Computed properties of In2GaP2As (I4mm)

The starting structure is that of InP (Fm-3m), with 1/3 of the P replaced by As and 1/3 of the In replaced by Ga in one ordered arrangement.

r2SCAN: meta-GGA DFT (VASP), gave the structure
HSE06: hybrid DFT (VASP), at the r2SCAN geometry
MACE-MPA-0: machine-learned potential, relaxed for itself
revTPSS: meta-GGA DFT (VASP), relaxed for itself

Computing times, on virtual CPUs of a shared Intel Xeon server
Method | k-points | One run
r2SCAN (VASP) | 9×9×9 | 3.3 min on 1 CPU
OFR2 (VASP) | 9×9×9 | 1.9 min on 1 CPU
revTPSS (VASP) | 9×9×9 | 4.3 min on 2 CPUs
HSE06 (VASP) | 8×8×8 | 15 min on 16 CPUs
MACE-MPA-0 | n/a | under 1 s on 1 CPU
One run is the wall time to compute the 6-atom cell from scratch, at fixed geometry with those k-points, plus any analysis of its bands, orbitals and charges, which differs between methods. HSE06 (VASP) takes its exact exchange from every second k-point along each axis.

A machine-learned potential finds that this structure, once disturbed, distorts and gains at least 304 meV per atom. The formation energy's elemental references include orthorhombic P. HSE06 tends to make a metal's bands too wide and its moments too large, so a GGA is often nearer to measurement. The density of states is a broadened average over interpolated bands, and can be 20% or more from the value at the Fermi level itself.

The crystal is tetragonal (I4mm). Its primitive cell in fractional coordinates:
a, b, c = 3.865, 3.865, 8.615 Å; α, β, γ = 102.96°, 77.04°, 90°
P 0.8271 0.1729 0.3458
P 0.1661 0.8339 0.6678
Ga 0.6717 0.3283 0.6566
As 0.5051 0.4949 0.9897
In 0.0004 0.9996 0.9992
In 0.3295 0.6705 0.341

At 0 K, MACE-MPA-0 finds it unstable, with imaginary vibration at the zone centre (down to 88i cm⁻¹).

Property | Method and value
Formation energy (eV/atom) | r2SCAN gives −0.035, MACE-MPA-0 gives 0.018, revTPSS gives 0.010
Volume per atom (Å³) | r2SCAN gives 20.34, MACE-MPA-0 gives 20.61, revTPSS gives 20.10
Density of states at E_F (states/eV per atom) | r2SCAN gives 0.50, HSE06 gives 0.40, revTPSS gives 0.51

It has no band gap in r2SCAN, and the states at the Fermi level are mainly P p and As p. It has none in HSE06 either. The tight-binding model GFN1-xTB has no result, as it failed a test of convergence.